Relaxed structures: ScBiS3

In ScBiS3, a fraction x of the Sc atoms was replaced by Ga. Every composition used one cell of 10 atoms with 2 of these sites, and the atoms and the lattice relaxed.

ScBiS3 (P21/m), relaxed in WC (GPAW):
{"group": "P2_1/m", "cell": {"a": 6.309, "b": 3.801, "c": 10.782, "beta": 105.38}, "sites": [["Bi", "2e", 0.1185, 0.75, 0.1635], ["S", "2e", 0.0409, 0.25, 0.3711], ["S", "2e", 0.2762, 0.25, 0.0439], ["S", "2e", 0.4882, 0.25, 0.6417], ["Sc", "2e", 0.2623, 0.75, 0.5161]]}

ScBiS3 (P21/m), relaxed in r2SCAN+rVV10+SOC (our DFT code):
{"group": "P2_1/m", "cell": {"a": 6.334, "b": 3.821, "c": 10.917, "beta": 105.62}, "sites": [["Bi", "2e", 0.1273, 0.75, 0.1633], ["S", "2e", 0.0404, 0.25, 0.3721], ["S", "2e", 0.2802, 0.25, 0.0454], ["S", "2e", 0.4882, 0.25, 0.6411], ["Sc", "2e", 0.2596, 0.75, 0.5153]]}

ScBiS3 (P21/m), relaxed in PBE0 (our DFT code):
{"group": "P2_1/m", "cell": {"a": 6.384, "b": 3.827, "c": 11.088, "beta": 105.0}, "sites": [["Bi", "2e", 0.05, 0.75, 0.1673], ["S", "2e", 0.1355, 0.25, 0.6366], ["S", "2e", 0.2094, 0.75, 0.9387], ["S", "2e", 0.342, 0.25, 0.3749], ["Sc", "2e", 0.2568, 0.75, 0.5148]]}

ScGaBi2S6 (Pm), relaxed in WC (GPAW):
{"group": "Pm", "cell": {"a": 6.203, "b": 3.77, "c": 10.632, "beta": 104.32}, "sites": [["Bi", "1a", 0.8818, 0, 0.8376], ["Bi", "1b", 0.1122, 0.5, 0.166], ["Ga", "1b", 0.2712, 0.5, 0.5163], ["S", "1a", 0.0554, 0, 0.3753], ["S", "1a", 0.2751, 0, 0.0422], ["S", "1a", 0.4756, 0, 0.64], ["S", "1b", 0.5116, 0.5, 0.3553], ["S", "1b", 0.7158, 0.5, 0.9595], ["S", "1b", 0.9666, 0.5, 0.6253], ["Sc", "1a", 0.7347, 0, 0.4824]]}

ScGaBi2S6 (Pm), relaxed in r2SCAN+rVV10+SOC (our DFT code):
{"group": "Pm", "cell": {"a": 6.185, "b": 3.773, "c": 10.974, "beta": 106.06}, "sites": [["Bi", "1a", 0.8773, 0, 0.8359], ["Bi", "1b", 0.1143, 0.5, 0.1676], ["Ga", "1b", 0.2652, 0.5, 0.5144], ["S", "1a", 0.0516, 0, 0.3767], ["S", "1a", 0.2796, 0, 0.0532], ["S", "1a", 0.4798, 0, 0.6352], ["S", "1b", 0.5066, 0.5, 0.3598], ["S", "1b", 0.7073, 0.5, 0.9472], ["S", "1b", 0.9766, 0.5, 0.6249], ["Sc", "1a", 0.7416, 0, 0.4851]]}

ScGaBi2S6 (Pm), relaxed in PBE0 (our DFT code):
{"group": "Pm", "cell": {"a": 6.245, "b": 3.78, "c": 11.035, "beta": 104.15}, "sites": [["Bi", "1a", 0.9401, 0, 0.8292], ["Bi", "1b", 0.0467, 0.5, 0.1671], ["Ga", "1a", 0.7479, 0, 0.4864], ["S", "1a", 0.1309, 0, 0.635], ["S", "1a", 0.3609, 0, 0.3768], ["S", "1a", 0.7792, 0, 0.0643], ["S", "1b", 0.2059, 0.5, 0.9357], ["S", "1b", 0.6675, 0.5, 0.6216], ["S", "1b", 0.8604, 0.5, 0.3695], ["Sc", "1b", 0.2605, 0.5, 0.5144]]}

GaBiS3 (P21/m), relaxed in HSE06 (our DFT code):
{"group": "P2_1/m", "cell": {"a": 6.016, "b": 3.762, "c": 11.015, "beta": 102.61}, "sites": [["Bi", "2e", 0.0634, 0.75, 0.1705], ["Ga", "2e", 0.2535, 0.75, 0.5079], ["S", "2e", 0.1222, 0.25, 0.6256], ["S", "2e", 0.2147, 0.75, 0.9277], ["S", "2e", 0.3617, 0.25, 0.3801]]}

GaBiS3 (P21/m), relaxed in PBEsol (our DFT code):
{"group": "P2_1/m", "cell": {"a": 5.981, "b": 3.765, "c": 10.726, "beta": 104.87}, "sites": [["Bi", "2e", 0.1022, 0.75, 0.1661], ["Ga", "2e", 0.2657, 0.75, 0.5143], ["S", "2e", 0.0311, 0.25, 0.3766], ["S", "2e", 0.2885, 0.25, 0.0535], ["S", "2e", 0.491, 0.25, 0.6326]]}

GaBiS3 (P21/m), relaxed in r2SCAN (our DFT code):
{"group": "P2_1/m", "cell": {"a": 5.999, "b": 3.772, "c": 11.017, "beta": 103.24}, "sites": [["Bi", "2e", 0.0654, 0.75, 0.169], ["Ga", "2e", 0.252, 0.75, 0.5088], ["S", "2e", 0.1256, 0.25, 0.6267], ["S", "2e", 0.2199, 0.75, 0.9301], ["S", "2e", 0.3606, 0.25, 0.3791]]}

GaBiS3 (P21/m), relaxed in vdW-DF3-opt1 (Quantum ESPRESSO) (doubtful: it relaxed to a cell whose proportions differ from the given one's by over 8%):
{"group": "P2_1/m", "cell": {"a": 5.974, "b": 3.806, "c": 10.559, "beta": 103.23}, "sites": [["Bi", "2e", 0.0997, 0.75, 0.1642], ["Ga", "2e", 0.2699, 0.75, 0.518], ["S", "2e", 0.0322, 0.25, 0.3744], ["S", "2e", 0.2904, 0.25, 0.0473], ["S", "2e", 0.4889, 0.25, 0.6352]]}

GaBiS3 (P21/m), relaxed in r2SCAN+rVV10+SOC (our DFT code):
{"group": "P2_1/m", "cell": {"a": 5.947, "b": 3.742, "c": 11.001, "beta": 102.83}, "sites": [["Bi", "2e", 0.0636, 0.75, 0.1688], ["Ga", "2e", 0.2518, 0.75, 0.5072], ["S", "2e", 0.1284, 0.25, 0.6269], ["S", "2e", 0.2267, 0.75, 0.929], ["S", "2e", 0.3605, 0.25, 0.3787]]}

GaBiS3 (P21/m), relaxed in PBE0 (our DFT code):
{"group": "P2_1/m", "cell": {"a": 6.012, "b": 3.757, "c": 11.03, "beta": 102.12}, "sites": [["Bi", "2e", 0.0632, 0.75, 0.1709], ["Ga", "2e", 0.2541, 0.75, 0.5073], ["S", "2e", 0.1202, 0.25, 0.625], ["S", "2e", 0.2136, 0.75, 0.9259], ["S", "2e", 0.3635, 0.25, 0.3804]]}
